Relaxed structures: CoNiAl2

One point defect at a time was put into CoNiAl2: Al vacancy; Ni vacancy; H interstitial. The perfect cell has 32 atoms. Its lattice was held, and the atoms relaxed.

A neutral Al vacancy in CoNiAl2 (P4/mmm), 32-atom cell, spin-polarized, relaxed in PBE:
{"group": "I4mm", "cell": {"a": 8.176, "c": 11.399}, "sites": [["Al", "2a", 0, 0, 0.1171], ["Al", "2a", 0, 0, 0.3765], ["Al", "2a", 0, 0, 0.6251], ["Al", "4b", 0, 0.5, 0.1231], ["Al", "4b", 0, 0.5, 0.3769], ["Al", "8c", 0.2466, 0.2466, 0.8774], ["Al", "8c", 0.2499, 0.2499, 0.623], ["Co", "8d", 0, 0.2488, 0.4994], ["Co", "8d", 0, 0.2514, 0.0004], ["Ni", "8d", 0, 0.2476, 0.7507], ["Ni", "8d", 0, 0.2495, 0.2502]]}

A neutral Ni vacancy in CoNiAl2 (P4/mmm), 32-atom cell, spin-polarized, relaxed in PBE:
{"group": "I4/mmm", "cell": {"a": 8.176, "c": 11.399}, "sites": [["Al", "16n", 0, 0.2446, 0.375], ["Al", "16n", 0, 0.2516, 0.1282], ["Co", "4d", 0, 0.5, 0.25], ["Co", "4e", 0, 0, 0.2461], ["Co", "8f", 0.25, 0.25, 0.25], ["Ni", "2a", 0, 0, 0], ["Ni", "4c", 0, 0.5, 0], ["Ni", "8h", 0.2466, 0.2466, 0]]}

A neutral H interstitial in CoNiAl2 (P4/mmm), 32-atom cell, spin-polarized, relaxed in PBE:
{"group": "Fmmm", "cell": {"a": 11.399, "b": 11.563, "c": 11.563}, "sites": [["Al", "16o", 0.1228, 0.1249, 0.5], ["Al", "16o", 0.1251, 0.1276, 0], ["Al", "32p", 0.1236, 0.1256, 0.2516], ["Co", "8i", 0, 0, 0.1344], ["Co", "8i", 0, 0, 0.3765], ["Co", "16m", 0, 0.2489, 0.1248], ["H", "4a", 0, 0, 0], ["Ni", "16j", 0.25, 0.25, 0.1256], ["Ni", "16n", 0.2487, 0, 0.1244]]}
